Relaxed structures: NbCo5

One point defect at a time was put into NbCo5: Co vacancy (16-fold site); Co vacancy (6-fold site); B interstitial. The perfect cell has 24 atoms. Its lattice was held, and the atoms relaxed.

NbCo5 (F-43m), spin-polarized, relaxed in PBEsol:
{"group": "F-43m", "cell": {"a": 6.511}, "sites": [["Co", "4d", 0.25, 0.25, 0.75], ["Co", "16e", 0.1241, 0.1241, 0.3759], ["Nb", "4a", 0, 0, 0]]}

A neutral Co vacancy (16-fold site) in NbCo5 (F-43m), 24-atom cell, spin-polarized, relaxed in PBEsol:
{"group": "P-43m", "cell": {"a": 6.511}, "sites": [["Co", "3d", 0, 0, 0.5], ["Co", "4e", 0.1254, 0.1254, 0.1254], ["Co", "12i", 0.1223, 0.3724, 0.3724], ["Nb", "4e", 0.2517, 0.2517, 0.7483]]}

A neutral Co vacancy (6-fold site) in NbCo5 (F-43m), 24-atom cell, spin-polarized, relaxed in PBEsol:
{"group": "R3m", "cell": {"a": 9.207, "c": 11.277}, "sites": [["Co", "3a", 0, 0, 0.2429], ["Co", "9b", 0.0825, 0.1649, 0.7807], ["Co", "9b", 0.1622, 0.0811, 0.473], ["Co", "9b", 0.1675, 0.3349, 0.9566], ["Co", "9b", 0.1713, 0.3426, 0.5852], ["Co", "18c", 0.082, 0.4147, 0.7907], ["Nb", "3a", 0, 0, 0.998], ["Nb", "9b", 0.0046, 0.5023, 0.0015]]}

A neutral B interstitial in NbCo5 (F-43m), 24-atom cell, spin-polarized, relaxed in PBEsol:
25
Lattice="0 -6.5106 0 0 0 -6.5106 6.5106 0 0" pbc="T T T"
Nb 0 -6.504 -6.347
Co 0.893 -4.112 -5.731
Co 5.858 -2.398 -5.654
Co 4.138 -0.822 -5.691
Co 2.31 -5.961 -5.531
Co 1.888 -1.958 -5.213
Co 4.907 -4.839 -4.824
Co 2.544 -4.092 -4.13
Co 4.138 -2.436 -4.077
B 1.098 -0.793 -4.049
Co 5.646 -0.698 -3.953
Co 0.694 -5.426 -3.857
Nb 3.234 -6.455 -3.2
Nb 0 -3.092 -3.249
Co 2.31 -2.276 -2.705
Co 3.98 -3.926 -2.375
Co 5.519 -5.601 -2.346
Co 0.694 -0.602 -2.171
Co 1.63 -4.814 -1.559
Co 4.907 -1.568 -1.583
Co 0.893 -2.476 -0.857
Co 5.729 -4.02 -0.765
Co 2.544 -0.875 -0.836
Co 3.98 -5.631 -0.67
Nb 3.384 -3.306 -0.051
